Relaxed structures: SnAs

In SnAs, a fraction x of the As atoms was replaced by Sb. Every composition used one cell of 8 atoms with 4 of these sites, and the atoms and the lattice relaxed.

Sn4SbAs3 (Pm-3m), unstable to distortion according to a learned potential, relaxed in PBE (GPAW):
{"group": "Pm-3m", "cell": {"a": 5.909}, "sites": [["As", "3c", 0, 0.5, 0.5], ["Sb", "1a", 0, 0, 0], ["Sn", "1b", 0.5, 0.5, 0.5], ["Sn", "3d", 0, 0, 0.5]]}

Sn2SbAs (P4/mmm), relaxed in PBEsol (VASP):
{"group": "P4/mmm", "cell": {"a": 4.186, "c": 5.909}, "sites": [["As", "1d", 0.5, 0.5, 0.5], ["Sb", "1a", 0, 0, 0], ["Sn", "1b", 0, 0, 0.5], ["Sn", "1c", 0.5, 0.5, 0]]}

Sn2SbAs (P4/mmm), relaxed in PBE (GPAW):
{"group": "P4/mmm", "cell": {"a": 4.25, "c": 6.001}, "sites": [["As", "1d", 0.5, 0.5, 0.5], ["Sb", "1a", 0, 0, 0], ["Sn", "1b", 0, 0, 0.5], ["Sn", "1c", 0.5, 0.5, 0]]}

Sn4Sb3As (Pm-3m), unstable to distortion according to a learned potential, relaxed in PBE (GPAW):
{"group": "Pm-3m", "cell": {"a": 6.098}, "sites": [["As", "1b", 0.5, 0.5, 0.5], ["Sb", "3d", 0, 0, 0.5], ["Sn", "1a", 0, 0, 0], ["Sn", "3c", 0, 0.5, 0.5]]}
